Relaxed structures from a DFT study of C on O's site in PbTiO3 (P4mm)

They can include metastable forms and reference structures, such as a clean host or a free molecule. Learned potentials proposed many of the starting structures, and made any amorphous part.

A periodic cell (CO68Pb23Ti23, charge +3, atomic moments summing to 0.7 μB), relaxed in r2SCAN:
115
Lattice="-11.5269 3.8423 0 0 -11.5269 4.4826 -3.8423 7.6846 8.9651" pbc="T T T"
O -1.9 0.005 1.61
O -3.823 -1.894 1.672
O -9.602 -0.079 1.651
O -5.796 0.028 1.67
O -3.839 1.927 1.673
O -11.46 2.003 1.677
O -7.731 1.993 1.681
Ti -9.596 -1.981 2.135
Ti -5.74 -1.901 2.092
Ti -1.905 -1.904 2.115
Ti -5.752 1.93 2.133
Ti -1.889 1.922 2.068
Ti -9.597 1.73 2.165
C -9.601 3.975 2.241
O -9.6 4.815 3.115
O -1.916 -5.76 3.847
O -1.878 1.912 3.825
O -9.602 -5.768 3.918
O -5.745 -5.792 3.854
O -9.605 -1.903 3.888
O -5.746 -1.916 3.867
O -1.912 -1.901 3.876
O -9.6 1.777 3.922
O -5.757 1.934 3.893
Pb -7.49 -7.78 4.393
Pb -7.463 -3.653 4.421
Pb -11.714 -3.639 4.417
Pb -3.841 -7.674 4.551
Pb -3.797 -3.839 4.589
Pb -11.53 0.031 4.608
Pb -7.671 0.026 4.614
Pb -3.848 -0.012 4.605
Pb -3.814 3.815 4.577
Pb -11.661 3.746 4.685
Pb -7.555 3.742 4.676
Ti -9.6 -5.501 5.798
O -11.491 -5.761 6
O -7.708 -5.776 5.992
O -5.775 -7.697 6.086
O -1.904 -7.68 6.102
O -5.776 -3.84 6.123
O -9.591 -3.746 6.11
O -11.535 -1.909 6.146
O -13.418 7.668 6.146
O -3.848 -5.778 6.152
O -1.94 -3.849 6.215
O -7.666 -1.903 6.158
O -3.843 -1.939 6.209
O -9.602 0.028 6.197
O -5.727 -0.006 6.225
O -11.547 1.905 6.245
O -7.656 1.905 6.241
O -3.82 1.925 6.187
O -13.468 3.819 6.224
O -9.603 3.841 6.199
O -5.737 3.826 6.209
O -11.506 5.737 6.175
O -7.699 5.734 6.163
Ti -5.786 -5.772 6.554
Ti -1.932 -5.773 6.63
Ti -9.604 -1.846 6.615
Ti -13.433 5.752 6.644
Ti -5.772 5.754 6.598
Ti -1.949 -1.953 6.71
Ti -5.756 -1.925 6.657
Ti -9.603 1.947 6.669
Ti -5.723 1.896 6.684
Ti -9.603 5.743 6.696
O -5.81 -5.793 8.31
O -13.43 -1.984 8.387
O -5.787 -1.98 8.417
O -9.607 -1.903 8.374
O -9.603 1.93 8.428
O -5.705 1.922 8.444
O -13.44 5.762 8.398
O -5.725 5.818 8.365
O -13.435 9.61 8.368
O -13.469 1.89 8.47
O -9.616 5.773 8.456
Pb -4.019 7.607 8.886
Pb -3.85 -3.887 9.045
Pb -7.645 -3.84 9.047
Pb -11.512 -0.016 9.046
Pb -7.689 -0.005 9.044
Pb -3.839 3.808 9.023
Pb -11.52 7.654 9.03
Pb -7.706 7.724 9.044
Pb -11.58 -3.831 9.068
Pb -3.84 -0.015 9.06
Pb -11.515 3.83 9.07
Pb -7.679 3.856 9.061
O -3.843 -5.773 10.645
O -9.605 -3.895 10.622
O -5.778 -3.87 10.593
O -7.687 -1.967 10.588
O -11.523 -1.945 10.605
O -9.595 -0.016 10.637
O -7.666 1.938 10.611
O -3.834 1.889 10.642
O -5.716 3.872 10.627
O -3.831 -1.961 10.654
O -13.436 -0.01 10.658
O -5.764 -0.013 10.652
O -11.533 1.906 10.657
O -13.45 3.794 10.656
O -9.593 3.848 10.652
O -11.516 5.738 10.658
Ti -9.6 -1.956 11.029
Ti -5.765 -1.926 11.049
Ti -13.445 1.89 11.042
Ti -5.757 1.941 11.036
Ti -13.451 -1.928 11.095
Ti -9.585 1.92 11.054
O -5.77 -1.966 12.811
O -9.641 -1.912 12.803

A periodic cell (CO35Pb12Ti12, charge +4), relaxed in HSE06:
60
Lattice="7.6846 -3.8423 4.4826 3.8423 7.6846 -4.4826 -3.8423 7.6846 4.4826" pbc="T T T"
O 3.859 5.766 -2.878
C 5.824 7.617 -1.916
O 5.845 6.551 -1.202
O 1.908 5.802 -0.616
O 1.954 9.557 -0.556
O 1.907 1.914 -0.44
Pb 11.261 3.907 -0.03
Pb 3.983 3.95 0.055
Pb 3.997 11.44 0.093
Pb 7.694 3.845 0.177
Pb -0.039 7.68 0.154
Pb 3.706 7.681 0.21
Pb 7.814 7.699 0.323
O 3.836 1.972 1.487
Ti 1.894 2.117 1.489
Ti 1.883 13.299 1.516
O 0.016 1.913 1.593
O 1.919 3.875 1.641
O 1.941 11.507 1.64
O 5.75 0.011 1.668
O 7.669 1.949 1.703
O 5.748 3.902 1.663
O 9.6 3.863 1.669
O 3.851 5.769 1.7
O 3.865 9.599 1.699
O -0.028 5.782 1.75
O 7.687 5.78 1.799
O 1.893 7.688 1.764
O 5.776 7.688 1.819
O -0.033 9.611 1.76
Ti 9.6 1.934 2.147
Ti 5.738 1.956 2.099
Ti 1.932 9.594 2.145
Ti 1.936 5.796 2.166
Ti 9.62 5.759 2.21
Ti -1.92 5.797 2.294
Ti 5.759 5.786 2.256
Ti 5.755 9.575 2.266
O 1.989 1.049 3.18
O 5.706 -1.941 3.827
O 5.742 1.942 3.831
O 1.961 5.76 3.884
O 1.947 9.627 3.864
O 5.745 5.725 3.988
O 5.715 9.655 3.989
O -1.904 5.84 4.078
Pb 0.238 7.692 4.449
Pb 7.502 0.207 4.517
Pb 7.522 7.523 4.572
Pb 3.911 3.867 4.693
Pb 3.858 7.689 4.661
O 0.015 5.721 5.981
O 1.938 3.792 6.167
O 3.86 5.736 6.235
O 5.752 7.66 6.245
O 5.806 0.042 6.307
O 3.873 1.926 6.322
O 5.753 3.847 6.283
Ti 1.885 5.763 6.583
Ti 5.748 5.774 6.722

A periodic cell (CO35Pb12Ti12, charge +3, net moment 1 μB), relaxed in HSE06:
60
Lattice="7.6846 -3.8423 4.4826 3.8423 7.6846 -4.4826 -3.8423 7.6846 4.4826" pbc="T T T"
O 3.912 5.807 -2.776
Ti 5.776 5.579 -2.356
O 5.803 5.641 -0.623
O 1.928 5.829 -0.604
O 2.013 9.594 -0.609
O 1.908 1.977 -0.51
Pb 11.348 3.796 0.001
Pb 4.023 4.036 0.029
Pb -0.041 7.736 0.12
Pb -0.025 11.495 0.116
Pb 3.841 11.524 0.12
Pb 7.687 3.863 0.186
Pb 3.748 7.644 0.217
Pb 7.752 7.613 0.275
Ti 1.904 2.225 1.363
O 3.797 1.968 1.548
O 0.044 1.946 1.567
O 1.946 11.446 1.641
O 5.734 0.015 1.662
O 7.679 1.926 1.742
O 5.747 3.877 1.688
O 9.651 3.858 1.673
O 1.885 3.962 1.656
O -0.034 5.825 1.69
O 3.837 5.785 1.731
O 1.9 7.702 1.714
O -0.022 9.601 1.738
O 3.873 9.585 1.719
O 7.712 5.756 1.776
O 5.786 7.694 1.777
Ti 5.704 1.958 2.093
C 1.942 0.122 2.211
Ti 9.604 1.954 2.16
Ti 1.899 5.829 2.165
Ti 5.769 5.791 2.223
Ti 9.666 5.765 2.159
Ti 1.946 9.581 2.174
Ti 5.763 9.599 2.247
O 1.945 0.945 3.07
O 5.71 1.941 3.827
O 5.755 -1.92 3.852
O -1.897 5.773 3.938
O 1.867 5.83 3.894
O 1.933 9.607 3.897
O 5.762 5.754 3.951
O 5.809 9.647 3.977
Pb 7.464 0.25 4.458
Pb 0.18 7.629 4.47
Pb 3.891 3.885 4.672
Pb 3.865 7.715 4.659
O -0.042 5.795 6.123
O 5.785 0.03 6.199
O 3.821 1.943 6.225
O 1.905 3.834 6.189
O 5.72 3.889 6.218
O 3.851 5.786 6.195
O 5.793 7.691 6.215
Ti 1.911 5.768 6.612
Ti 5.751 1.956 6.702
Ti 5.778 5.805 6.652

A periodic cell (CO35Pb12Ti12, charge +2), relaxed in HSE06:
60
Lattice="7.6846 -3.8423 4.4826 3.8423 7.6846 -4.4826 -3.8423 7.6846 4.4826" pbc="T T T"
O 3.904 5.793 -2.731
Ti 5.773 5.604 -2.247
O 1.921 5.84 -0.595
O 1.985 9.616 -0.615
O 1.911 1.95 -0.503
O 5.805 5.667 -0.516
Pb 11.419 3.803 0.042
Pb 3.971 3.993 0.084
Pb -0.039 7.743 0.121
Pb -0.011 11.505 0.145
Pb 3.808 11.55 0.143
Pb 7.697 3.853 0.189
Pb 7.729 7.634 0.217
Pb 3.774 7.656 0.194
Ti 1.9 2.122 1.475
O 0.003 1.998 1.583
O 3.836 2.001 1.575
O 1.899 3.971 1.623
O 1.945 11.445 1.636
O 5.733 0.013 1.677
O 7.688 1.929 1.734
O 5.766 3.876 1.701
O 9.655 3.861 1.682
O -0.038 5.831 1.677
O 3.843 5.8 1.723
O 7.714 5.767 1.742
O 1.905 7.705 1.695
O 5.794 7.713 1.741
O -0.024 9.601 1.747
O 3.879 9.589 1.712
C 1.925 0.047 2.012
Ti 5.723 1.959 2.112
Ti 1.897 5.815 2.15
Ti 9.645 5.782 2.149
Ti 9.613 1.954 2.171
Ti 5.772 5.8 2.182
Ti 1.947 9.582 2.171
Ti 5.769 9.611 2.238
O 1.937 0.843 2.968
O 5.721 1.954 3.845
O 5.76 -1.921 3.863
O -1.909 5.775 3.892
O 1.86 5.824 3.883
O 5.765 5.774 3.909
O 1.944 9.598 3.893
O 5.821 9.637 3.966
Pb 7.523 0.209 4.505
Pb 0.137 7.635 4.507
Pb 3.89 3.913 4.662
Pb 3.861 7.71 4.663
O 5.761 0.043 6.178
O 3.812 1.959 6.184
O 1.905 3.843 6.184
O 5.716 3.896 6.194
O -0.04 5.781 6.166
O 3.849 5.788 6.195
O 5.786 7.693 6.23
Ti 1.91 5.767 6.628
Ti 5.742 1.957 6.659
Ti 5.778 5.803 6.687

A periodic cell (CO35Pb12Ti12, charge +1, net moment 1 μB), relaxed in HSE06:
60
Lattice="7.6846 -3.8423 4.4826 3.8423 7.6846 -4.4826 -3.8423 7.6846 4.4826" pbc="T T T"
Pb 3.821 7.656 -4.32
O 3.845 5.672 -2.73
Ti 5.774 5.656 -2.28
O 5.814 5.682 -0.55
O 1.899 5.829 -0.599
O 1.973 9.618 -0.623
O 1.908 1.963 -0.484
Pb 3.968 3.996 0.071
Pb -0.035 7.738 0.143
Pb 7.717 3.859 0.164
Pb 3.791 7.672 0.152
Pb 7.714 7.658 0.167
Pb -0.016 11.506 0.161
Pb 3.827 11.536 0.151
Ti 1.907 2.11 1.533
O -0.03 2.051 1.568
O 3.871 2.055 1.564
O 1.901 3.977 1.629
O 1.951 11.449 1.615
O 5.721 0.012 1.71
O 7.68 1.932 1.71
O 5.791 3.895 1.677
O 9.666 3.855 1.709
O -0.042 5.832 1.692
O 3.85 5.806 1.7
O 7.716 5.779 1.716
O 1.907 7.713 1.687
O 5.796 7.714 1.693
O 3.885 9.584 1.694
O -0.032 9.611 1.759
C 1.925 0.043 1.939
Ti 5.738 1.975 2.107
Ti 9.631 5.796 2.141
Ti 9.604 1.938 2.167
Ti 1.904 5.821 2.155
Ti 5.775 5.803 2.16
Ti 1.949 9.594 2.166
Ti 5.778 9.606 2.241
O 1.926 0.877 2.966
O 5.73 1.985 3.839
O 5.747 -1.917 3.871
O -1.918 5.775 3.92
O 1.907 5.804 3.881
O 5.752 5.772 3.885
O 1.974 9.636 3.882
O 5.788 9.59 3.963
Pb 7.531 0.195 4.533
Pb 0.046 7.647 4.631
Pb 3.891 3.908 4.667
Pb 3.836 7.697 4.655
O 5.748 0.062 6.181
O 3.823 1.946 6.186
O 1.932 3.813 6.185
O 5.717 3.892 6.205
O 0.01 5.686 6.157
O 3.845 5.767 6.194
O 5.729 7.664 6.234
Ti 1.918 5.75 6.638
Ti 5.738 1.955 6.678
Ti 5.768 5.802 6.708

A periodic cell (CO35Pb12Ti12), relaxed in HSE06:
60
Lattice="7.6846 -3.8423 4.4826 3.8423 7.6846 -4.4826 -3.8423 7.6846 4.4826" pbc="T T T"
Pb 3.877 7.653 -4.225
O 3.793 5.594 -2.726
Ti 5.779 5.735 -2.308
O 5.822 5.706 -0.57
O 1.88 5.822 -0.597
O 1.959 9.62 -0.626
O 1.905 1.96 -0.466
Pb 3.974 3.996 0.05
Pb 7.725 3.868 0.138
Pb 3.804 7.68 0.105
Pb 7.702 7.672 0.123
Pb -0.031 7.733 0.161
Pb -0.015 11.503 0.175
Pb 3.838 11.527 0.156
O -0.056 2.084 1.568
Ti 1.911 2.096 1.576
O 3.903 2.093 1.557
O 1.904 3.982 1.612
O 1.951 11.455 1.593
O 5.723 0.01 1.74
O 7.674 1.933 1.691
O 5.814 3.908 1.656
O 9.661 3.851 1.738
O -0.045 5.83 1.704
O 3.858 5.808 1.668
O 7.715 5.795 1.698
O 1.912 7.718 1.679
O 5.794 7.716 1.651
O 3.89 9.581 1.669
O -0.04 9.619 1.765
C 1.928 0.048 1.909
Ti 5.748 1.985 2.104
Ti 1.915 5.822 2.147
Ti 5.776 5.806 2.137
Ti 9.621 5.803 2.135
Ti 9.594 1.924 2.167
Ti -1.925 9.637 2.245
Ti 1.956 9.612 2.151
Ti 5.782 9.597 2.242
O 1.924 0.929 2.996
O 5.737 2.008 3.836
O 5.724 -1.903 3.881
O -1.923 5.776 3.949
O 1.964 5.762 3.864
O 5.737 5.77 3.861
O 2.013 9.679 3.864
O 5.743 9.539 3.959
Pb 7.536 0.183 4.554
Pb 3.886 3.901 4.673
Pb -0.018 7.658 4.725
Pb 3.818 7.688 4.65
O 5.739 0.077 6.189
O 3.831 1.933 6.2
O 1.954 3.787 6.189
O 5.72 3.885 6.212
O 0.056 5.616 6.151
O 3.841 5.743 6.195
O 5.68 7.637 6.246
Ti 1.921 5.738 6.65
Ti 5.734 1.952 6.699

A periodic cell (CO35Pb12Ti12, charge -1, net moment 1 μB), relaxed in HSE06:
60
Lattice="7.6846 -3.8423 4.4826 3.8423 7.6846 -4.4826 -3.8423 7.6846 4.4826" pbc="T T T"
Pb 3.975 7.676 -4.31
O 3.854 5.701 -2.764
Ti 5.762 5.686 -2.221
O 1.931 1.952 -0.682
O 1.927 9.607 -0.656
O 1.927 5.758 -0.644
O 5.765 5.627 -0.468
Pb 0.019 3.845 0.114
Pb 3.831 3.835 0.144
Pb 7.697 3.822 0.129
Pb 0.003 7.695 0.101
Pb 3.884 7.694 0.079
Pb 7.65 7.68 0.086
Pb 0.013 11.525 0.099
Pb 3.829 11.536 0.141
O 1.907 3.908 1.632
O -0.003 5.783 1.636
O 1.918 7.69 1.646
O 5.772 7.682 1.624
O -0.005 9.596 1.636
O 1.912 11.465 1.629
O 5.727 0.003 1.7
O 7.684 1.905 1.672
O 0.013 1.969 1.712
O 5.778 3.825 1.701
O 9.644 3.831 1.675
O 7.699 5.749 1.657
O 3.842 5.766 1.674
O 3.843 9.597 1.675
C 1.913 -0.003 1.84
O 3.832 1.971 1.757
Ti 9.619 1.918 2.123
Ti 1.917 5.788 2.129
Ti 5.764 5.755 2.097
Ti 9.615 5.766 2.108
Ti 1.922 9.591 2.132
Ti 5.768 9.618 2.105
Ti 5.755 1.914 2.159
Ti 1.915 1.994 2.254
O -1.915 5.743 3.79
O 1.917 5.752 3.85
O 5.772 5.79 3.82
O 5.777 9.576 3.825
O 5.793 -1.906 3.884
O 5.783 1.913 3.878
O 1.928 9.624 3.853
O 1.91 2.056 4.005
Pb 3.815 3.865 4.599
Pb 3.812 7.695 4.598
Pb -0.161 7.681 4.673
O 5.761 0.001 6.124
O 3.843 1.923 6.126
O 5.755 3.856 6.122
O 3.829 5.784 6.137
O 5.756 7.686 6.108
O 1.93 3.861 6.182
O -0.009 5.713 6.242
Ti 5.76 1.915 6.556
Ti 1.92 5.772 6.65
Ti 5.765 5.775 6.57

A periodic cell (CO35Pb12Ti12, charge -2), relaxed in HSE06:
60
Lattice="7.6846 -3.8423 4.4826 3.8423 7.6846 -4.4826 -3.8423 7.6846 4.4826" pbc="T T T"
Pb 4.014 7.672 -4.241
O 3.818 5.631 -2.765
Ti 5.77 5.758 -2.251
O 1.924 1.97 -0.666
O 1.916 5.758 -0.642
O 1.921 9.614 -0.649
O 5.787 5.691 -0.488
Pb 0.014 3.844 0.129
Pb 3.837 3.849 0.134
Pb 7.702 3.843 0.123
Pb 0.003 7.694 0.125
Pb 3.89 7.696 0.062
Pb 7.627 7.689 0.055
Pb 0.013 11.526 0.12
Pb 3.838 11.526 0.136
O 1.912 3.908 1.606
O -0.009 5.781 1.645
O 1.919 7.69 1.649
O 5.771 7.683 1.62
O 1.919 11.464 1.613
O 5.72 0.007 1.729
O 7.681 1.909 1.658
O -0.019 2.035 1.707
O 3.872 2.049 1.726
O 5.814 3.85 1.684
O 9.641 3.833 1.712
O 3.849 5.767 1.661
O 7.703 5.768 1.657
O -0.014 9.604 1.652
O 3.846 9.592 1.663
C 1.925 -0.004 1.804
Ti 5.757 1.935 2.15
Ti 9.613 1.913 2.123
Ti 1.922 5.77 2.118
Ti 5.772 5.761 2.089
Ti 9.613 5.78 2.111
Ti 1.928 9.606 2.128
Ti 5.767 9.607 2.115
Ti 1.921 1.921 2.22
O -1.915 5.718 3.813
O 1.952 5.711 3.837
O 5.761 5.781 3.813
O 5.729 9.537 3.832
O 1.966 9.66 3.847
O 5.754 -1.9 3.886
O 5.774 1.951 3.871
O 1.932 1.994 3.982
Pb 3.802 3.845 4.603
Pb 3.803 7.69 4.604
Pb -0.157 7.681 4.73
O 5.744 0.02 6.127
O 3.841 1.917 6.145
O 5.753 3.853 6.135
O 3.821 5.768 6.14
O 5.714 7.667 6.116
O 1.946 3.834 6.183
O 0.029 5.641 6.212
Ti 5.753 1.91 6.576
Ti 5.751 5.77 6.583
Ti 1.912 5.758 6.654

A periodic cell (CO35Pb12Ti12, charge +4), relaxed in DD-RSH-CAM:
60
Lattice="7.6846 -3.8423 4.4826 3.8423 7.6846 -4.4826 -3.8423 7.6846 4.4826" pbc="T T T"
O 3.851 5.747 -2.882
C 5.822 7.624 -1.956
O 5.842 6.564 -1.25
O 1.915 5.813 -0.644
O 1.962 9.549 -0.571
O 1.907 1.94 -0.446
Pb 11.26 3.907 -0.011
Pb 3.992 3.949 0.075
Pb 4.01 11.435 0.116
Pb 7.702 3.841 0.191
Pb -0.041 7.679 0.178
Pb 3.708 7.689 0.226
Pb 7.803 7.7 0.343
O 3.841 1.994 1.478
Ti 1.888 2.137 1.472
Ti 1.881 13.277 1.506
O 0.003 1.932 1.58
O 1.923 3.899 1.628
O 1.943 11.486 1.634
O 5.738 0.009 1.673
O 7.666 1.949 1.693
O 5.756 3.909 1.668
O 9.605 3.868 1.665
O 3.858 5.774 1.706
O 3.871 9.595 1.715
O -0.033 5.783 1.757
O 7.687 5.782 1.796
O 1.893 7.689 1.755
O 5.784 7.689 1.828
O -0.035 9.607 1.767
Ti 9.599 1.933 2.132
Ti 5.738 1.963 2.089
Ti 1.939 5.804 2.164
Ti 9.618 5.766 2.21
Ti 1.937 9.586 2.156
Ti -1.924 5.791 2.301
Ti 5.762 5.786 2.263
Ti 5.756 9.575 2.281
O 1.987 1.049 3.132
O 5.705 -1.943 3.817
O 5.739 1.94 3.806
O 1.956 5.767 3.871
O 1.94 9.614 3.861
O 5.748 5.72 3.98
O 5.715 9.656 3.99
O -1.899 5.801 4.078
Pb 7.49 0.219 4.527
Pb 0.236 7.687 4.473
Pb 7.516 7.516 4.585
Pb 3.921 3.87 4.727
Pb 3.851 7.689 4.677
O 0.024 5.697 5.981
O 1.945 3.786 6.179
O 3.86 5.738 6.238
O 5.747 7.653 6.243
O 5.802 0.049 6.3
O 3.875 1.923 6.333
O 5.746 3.844 6.302
Ti 1.885 5.755 6.587
Ti 5.747 5.774 6.724

A periodic cell (CO35Pb12Ti12, charge +3, net moment 1 μB), relaxed in DD-RSH-CAM:
60
Lattice="7.6846 -3.8423 4.4826 3.8423 7.6846 -4.4826 -3.8423 7.6846 4.4826" pbc="T T T"
O 3.91 5.789 -2.777
Ti 5.777 5.566 -2.36
O 5.799 5.625 -0.637
O 1.928 5.843 -0.623
O 2.016 9.599 -0.63
O 1.907 1.994 -0.517
Pb 11.344 3.797 0.015
Pb 4.032 4.041 0.033
Pb -0.048 7.735 0.139
Pb -0.03 11.493 0.136
Pb 3.844 11.521 0.149
Pb 7.687 3.864 0.191
Pb 3.745 7.648 0.233
Pb 7.752 7.618 0.293
Ti 1.902 2.231 1.355
O 3.802 1.983 1.546
O 0.036 1.962 1.561
O 1.887 3.974 1.642
O 1.947 11.437 1.644
O 5.727 0.01 1.666
O 7.679 1.927 1.735
O 5.752 3.881 1.685
O 9.657 3.862 1.671
O -0.037 5.828 1.69
O 3.841 5.79 1.726
O 1.899 7.709 1.708
O -0.025 9.598 1.745
O 3.878 9.581 1.732
O 7.712 5.758 1.768
O 5.793 7.699 1.786
Ti 5.702 1.96 2.082
C 1.942 0.107 2.187
Ti 9.604 1.955 2.157
Ti 1.899 5.834 2.152
Ti 5.769 5.793 2.215
Ti 9.668 5.773 2.15
Ti 1.949 9.581 2.185
Ti 5.766 9.603 2.259
O 1.943 0.936 3.027
O 5.752 -1.917 3.847
O 5.709 1.939 3.804
O 5.762 5.747 3.929
O -1.89 5.751 3.932
O 1.86 5.835 3.871
O 1.929 9.594 3.894
O 5.818 9.647 3.977
Pb 7.454 0.26 4.466
Pb 0.189 7.623 4.488
Pb 3.898 3.884 4.705
Pb 3.858 7.714 4.679
O -0.036 5.776 6.125
O 5.782 0.037 6.191
O 3.824 1.941 6.238
O 1.914 3.833 6.201
O 5.717 3.891 6.23
O 3.849 5.784 6.199
O 5.784 7.687 6.216
Ti 1.909 5.763 6.622
Ti 5.751 1.955 6.711
Ti 5.773 5.807 6.655

A periodic cell (CO35Pb12Ti12, charge +2), relaxed in DD-RSH-CAM:
60
Lattice="7.6846 -3.8423 4.4826 3.8423 7.6846 -4.4826 -3.8423 7.6846 4.4826" pbc="T T T"
O 3.902 5.781 -2.735
Ti 5.771 5.598 -2.254
O 1.921 5.846 -0.609
O 1.99 9.621 -0.635
O 1.91 1.962 -0.499
O 5.802 5.656 -0.534
Pb 11.408 3.801 0.05
Pb 3.978 3.999 0.095
Pb -0.041 7.747 0.138
Pb 7.693 3.855 0.2
Pb 7.721 7.639 0.232
Pb 3.777 7.66 0.207
Pb -0.014 11.498 0.164
Pb 3.81 11.543 0.164
Ti 1.9 2.126 1.463
O 0.001 2.006 1.567
O 3.839 2.01 1.56
O 1.9 3.972 1.611
O 1.947 11.438 1.648
O 5.731 0.011 1.672
O 7.687 1.93 1.729
O 5.769 3.879 1.696
O 9.654 3.861 1.679
O -0.04 5.832 1.674
O 3.846 5.804 1.718
O 7.716 5.773 1.736
O 1.909 7.702 1.692
O 3.88 9.587 1.725
O 5.795 7.714 1.751
O -0.027 9.6 1.754
C 1.925 0.053 2.003
Ti 5.72 1.961 2.105
Ti 1.897 5.809 2.141
Ti 9.649 5.786 2.141
Ti 9.613 1.953 2.171
Ti 5.774 5.799 2.18
Ti 1.945 9.576 2.174
Ti 5.77 9.61 2.246
O 1.937 0.853 2.943
O 5.722 1.954 3.825
O 5.756 -1.92 3.854
O -1.905 5.766 3.882
O 1.855 5.826 3.864
O 5.766 5.769 3.895
O 1.942 9.587 3.882
O 5.824 9.639 3.962
Pb 7.516 0.217 4.515
Pb 0.148 7.63 4.513
Pb 3.893 3.914 4.686
Pb 3.866 7.707 4.68
O 5.756 0.048 6.169
O 3.813 1.96 6.198
O 1.91 3.842 6.199
O 5.716 3.899 6.205
O -0.039 5.767 6.166
O 3.85 5.785 6.205
O 5.782 7.689 6.236
Ti 1.908 5.766 6.632
Ti 5.743 1.956 6.664
Ti 5.777 5.804 6.703

A periodic cell (CO35Pb12Ti12, charge +1, net moment 1 μB), relaxed in DD-RSH-CAM:
60
Lattice="7.6846 -3.8423 4.4826 3.8423 7.6846 -4.4826 -3.8423 7.6846 4.4826" pbc="T T T"
Pb 3.814 7.657 -4.312
O 3.844 5.666 -2.733
Ti 5.771 5.646 -2.284
O 5.811 5.673 -0.566
O 1.9 5.834 -0.614
O 1.978 9.622 -0.642
O 1.907 1.973 -0.484
Pb 3.974 4 0.084
Pb 7.716 3.86 0.176
Pb -0.036 7.74 0.159
Pb 3.794 7.677 0.166
Pb 7.707 7.663 0.183
Pb -0.02 11.502 0.177
Pb 3.829 11.531 0.173
Ti 1.907 2.113 1.518
O -0.032 2.057 1.554
O 3.873 2.061 1.551
O 1.902 3.978 1.613
O 1.952 11.442 1.624
O 5.722 0.01 1.703
O 7.679 1.933 1.707
O 5.793 3.897 1.672
O 9.665 3.856 1.705
O -0.044 5.833 1.691
O 3.854 5.81 1.694
O 7.717 5.784 1.711
O 1.911 7.709 1.684
O 5.797 7.715 1.702
O 3.885 9.584 1.706
O -0.035 9.61 1.765
C 1.925 0.046 1.926
Ti 5.736 1.977 2.1
Ti 1.905 5.814 2.147
Ti 9.635 5.799 2.133
Ti 9.604 1.937 2.166
Ti 5.777 5.802 2.159
Ti -1.917 9.646 2.238
Ti 1.948 9.587 2.169
Ti 5.778 9.605 2.249
O 1.926 0.885 2.937
O 5.729 1.986 3.819
O 5.74 -1.911 3.861
O -1.915 5.766 3.91
O 1.907 5.799 3.861
O 5.753 5.766 3.871
O 1.974 9.631 3.872
O 5.787 9.587 3.959
Pb 7.524 0.202 4.544
Pb 0.051 7.645 4.639
Pb 3.893 3.909 4.692
Pb 3.839 7.695 4.67
O 5.744 0.066 6.175
O 3.824 1.948 6.202
O 1.934 3.814 6.202
O 5.717 3.894 6.217
O 0.009 5.677 6.158
O 3.845 5.766 6.205
O 5.729 7.661 6.24
Ti 1.915 5.75 6.642
Ti 5.739 1.953 6.683

A periodic cell (CO35Pb12Ti12), relaxed in DD-RSH-CAM:
60
Lattice="7.6846 -3.8423 4.4826 3.8423 7.6846 -4.4826 -3.8423 7.6846 4.4826" pbc="T T T"
Pb 3.872 7.654 -4.218
O 3.79 5.593 -2.731
Ti 5.776 5.726 -2.311
O 5.819 5.699 -0.584
O 1.88 5.826 -0.612
O 1.963 9.622 -0.645
O 1.904 1.97 -0.468
Pb 3.979 3.999 0.063
Pb 3.807 7.684 0.118
Pb 7.697 7.675 0.137
Pb 7.724 3.868 0.15
Pb -0.032 7.734 0.178
Pb -0.018 11.501 0.193
Pb 3.839 11.526 0.18
O 3.904 2.095 1.547
O -0.058 2.088 1.556
Ti 1.911 2.097 1.559
O 1.904 3.981 1.598
O 1.952 11.449 1.6
O 5.726 0.009 1.733
O 7.673 1.933 1.689
O 5.814 3.909 1.652
O 9.658 3.852 1.734
O -0.046 5.83 1.703
O 3.863 5.81 1.661
O 7.716 5.799 1.692
O 1.916 7.715 1.677
O 5.795 7.717 1.66
O 3.89 9.582 1.68
O -0.042 9.617 1.77
C 1.928 0.049 1.899
Ti 5.747 1.985 2.097
Ti 1.918 5.814 2.139
Ti 5.779 5.804 2.134
Ti 9.623 5.805 2.129
Ti 9.592 1.925 2.166
Ti 1.955 9.606 2.154
Ti 5.781 9.596 2.249
Ti -1.926 9.64 2.255
O 1.923 0.937 2.968
O 5.736 2.01 3.816
O 1.97 5.753 3.844
O 5.738 5.764 3.845
O 5.716 -1.894 3.871
O -1.92 5.767 3.939
O 2.015 9.678 3.853
O 5.739 9.533 3.952
Pb 7.53 0.188 4.566
Pb 3.888 3.904 4.699
Pb -0.015 7.657 4.732
Pb 3.823 7.687 4.664
O 5.737 0.08 6.184
O 3.832 1.936 6.216
O 1.955 3.789 6.207
O 5.721 3.887 6.226
O 0.056 5.611 6.152
O 3.842 5.744 6.207
O 5.683 7.636 6.251
Ti 5.735 1.95 6.704
Ti 1.918 5.74 6.654
